Computed properties of LaPd4Al2 (I4/mmm)

LaPd4Al2 was built from LaPd4In2 (I4/mmm) by replacing In by Al.

How was it computed?
We optimised the atoms and lattice with plane-wave r2SCAN in VASP, keeping the symmetry. We then ran the hybrid HSE06 (VASP) on the result. For comparison we relaxed it with PBEsol (VASP) and the machine-learned potential PET-OMat-S.

Computing times, on virtual CPUs of a shared Intel Xeon server
Method | k-points | One run
r2SCAN (VASP) | 8×8×8 | not given
r2SCAN (GPAW) | 8×8×8 | 3.6 min on 8 CPUs
PBEsol (VASP) | 8×8×8 | not given
rSCAN (VASP) | 8×8×8 | not given
HSE06 (VASP) | 6×6×6 | not given
M06-SX (VASP) | 6×6×6 | not given
PET-OMat-S | n/a | under 1 s on 1 CPU
One run is the wall time to compute the 7-atom cell from scratch, at fixed geometry with those k-points, plus any analysis of its bands, orbitals and charges, which differs between methods. HSE06 (VASP) takes its exact exchange from every second k-point along each axis. M06-SX (VASP) takes its exact exchange from every second k-point along each axis.

HSE06 tends to make a metal's bands too wide and its moments too large, so a GGA is often nearer to measurement. The density of states is a broadened average over interpolated bands, and can be 20% or more from the value at the Fermi level itself.

Where are the atoms?
The crystal is tetragonal (I4/mmm). Its primitive cell in extended XYZ format, in Å:
7
Lattice="-3.3425 3.3425 2.7171 3.3425 -3.3425 2.7171 3.3425 3.3425 -2.7171" pbc="T T T"
Pd 1.979 1.979 0
Pd 1.363 1.363 2.717
Pd 1.363 -1.363 2.717
Pd -1.363 1.363 2.717
Al 0 3.342 1.359
Al 3.342 0 1.359
La 0 0 0

What does the calculation predict?
Property | r2SCAN | HSE06 | PBEsol | PET-OMat-S
Formation energy (eV/atom) | −0.880 | n/a | −0.842 | −0.849
Volume per atom (Å³) | 17.35 | n/a | 16.94 | 17.62
Bulk modulus (GPa) | n/a | n/a | 137 | 119
Density of states within 0.4 eV of E_F (states/eV per atom) | 0.41 | 0.35 | 0.44 | n/a
Shear modulus (GPa) | n/a | n/a | 36 | 33
Debye temperature from elasticity (K) | n/a | n/a | 266 | 255

It has no band gap in r2SCAN. It has none in HSE06 or M06-SX either. VdW-DF2 in the program VASP disagrees on the volume per atom, giving 19.16 Å³.

What is known of its stability?
At 0 K, PBEsol finds no imaginary vibration at the zone centre.